Relaxed structures: MnGa2O4

In MnGa2O4, one Ga atom in 10 (site 2 of 2) was replaced by Al, Sn or Pb. All runs used one cell of 35 atoms, in which the atoms and the lattice relaxed.

Al substituting for Ga (site 2 of 2) in MnGa2O4 (I-4), 1 in 10, spin-polarized, relaxed in r2SCAN:
{"group": "I-4", "cell": {"a": 10.572, "c": 8.381}, "sites": [["Al", "2b", 0, 0, 0.5], ["Ga", "2d", 0, 0.5, 0.75], ["Ga", "8g", 0.0978, 0.2973, 0.0001], ["Ga", "8g", 0.1008, 0.8012, 0.2545], ["Mn", "2c", 0, 0.5, 0.25], ["Mn", "8g", 0.1008, 0.8015, 0.7426], ["O", "8g", 0.0289, 0.1302, 0.3748], ["O", "8g", 0.0344, 0.6694, 0.1361], ["O", "8g", 0.0655, 0.1651, 0.8638], ["O", "8g", 0.0669, 0.6314, 0.6308], ["O", "8g", 0.2333, 0.265, 0.1322]]}

Al substituting for Ga (site 2 of 2) in MnGa2O4 (I-4), 1 in 10, spin-polarized, relaxed in PBEsol:
{"group": "I-4", "cell": {"a": 10.489, "c": 8.452}, "sites": [["Al", "2b", 0, 0, 0.5], ["Ga", "2d", 0, 0.5, 0.75], ["Ga", "8g", 0.0978, 0.2972, 0], ["Ga", "8g", 0.1009, 0.801, 0.2543], ["Mn", "2c", 0, 0.5, 0.25], ["Mn", "8g", 0.1008, 0.8017, 0.7422], ["O", "8g", 0.0307, 0.1313, 0.3746], ["O", "8g", 0.0353, 0.6673, 0.1358], ["O", "8g", 0.0635, 0.1642, 0.8637], ["O", "8g", 0.0662, 0.6334, 0.631], ["O", "8g", 0.2338, 0.2629, 0.1326]]}

Sn substituting for Ga (site 2 of 2) in MnGa2O4 (I-4), 1 in 10, spin-polarized, relaxed in r2SCAN:
{"group": "I-4", "cell": {"a": 10.538, "c": 8.694}, "sites": [["Ga", "2d", 0, 0.5, 0.75], ["Ga", "8g", 0.098, 0.2038, 0.2655], ["Ga", "8g", 0.1073, 0.6904, 0.5002], ["Mn", "2c", 0, 0.5, 0.25], ["Mn", "8g", 0.0985, 0.205, 0.7257], ["O", "8g", 0.0331, 0.339, 0.3771], ["O", "8g", 0.0391, 0.8619, 0.1543], ["O", "8g", 0.0625, 0.3628, 0.8605], ["O", "8g", 0.0734, 0.8311, 0.621], ["O", "8g", 0.2242, 0.2627, 0.1351], ["Sn", "2a", 0, 0, 0]]}

Sn substituting for Ga (site 2 of 2) in MnGa2O4 (I-4), 1 in 10, spin-polarized, relaxed in PBEsol:
{"group": "I-4", "cell": {"a": 10.457, "c": 8.755}, "sites": [["Ga", "2d", 0, 0.5, 0.75], ["Ga", "8g", 0.0982, 0.2037, 0.2647], ["Ga", "8g", 0.1067, 0.6907, 0.5001], ["Mn", "2c", 0, 0.5, 0.25], ["Mn", "8g", 0.0988, 0.2052, 0.727], ["O", "8g", 0.0343, 0.3408, 0.3764], ["O", "8g", 0.0414, 0.8607, 0.1539], ["O", "8g", 0.0616, 0.361, 0.861], ["O", "8g", 0.0708, 0.8316, 0.6223], ["O", "8g", 0.2265, 0.2619, 0.1345], ["Sn", "2a", 0, 0, 0]]}

Pb substituting for Ga (site 2 of 2) in MnGa2O4 (I-4), 1 in 10, spin-polarized, relaxed in r2SCAN:
{"group": "I-4", "cell": {"a": 10.379, "c": 8.906}, "sites": [["Ga", "2d", 0, 0.5, 0.75], ["Ga", "8g", 0.0919, 0.2042, 0.2799], ["Ga", "8g", 0.1162, 0.6779, 0.5005], ["Mn", "2c", 0, 0.5, 0.25], ["Mn", "8g", 0.1016, 0.2094, 0.6992], ["O", "8g", 0.0337, 0.3469, 0.389], ["O", "8g", 0.0523, 0.8599, 0.1879], ["O", "8g", 0.0568, 0.3558, 0.8531], ["O", "8g", 0.0788, 0.8263, 0.6077], ["O", "8g", 0.2117, 0.255, 0.1354], ["Pb", "2a", 0, 0, 0]]}

Pb substituting for Ga (site 2 of 2) in MnGa2O4 (I-4), 1 in 10, spin-polarized, relaxed in PBEsol:
{"group": "I-4", "cell": {"a": 10.301, "c": 8.961}, "sites": [["Ga", "2c", 0, 0.5, 0.25], ["Ga", "8g", 0.0919, 0.7959, 0.7805], ["Ga", "8g", 0.1154, 0.3227, 0], ["Mn", "2d", 0, 0.5, 0.75], ["Mn", "8g", 0.1025, 0.79, 0.2003], ["O", "8g", 0.0359, 0.6504, 0.8892], ["O", "8g", 0.0548, 0.1412, 0.6913], ["O", "8g", 0.056, 0.6464, 0.3529], ["O", "8g", 0.0753, 0.1745, 0.1096], ["O", "8g", 0.2135, 0.7462, 0.6351], ["Pb", "2b", 0, 0, 0.5]]}
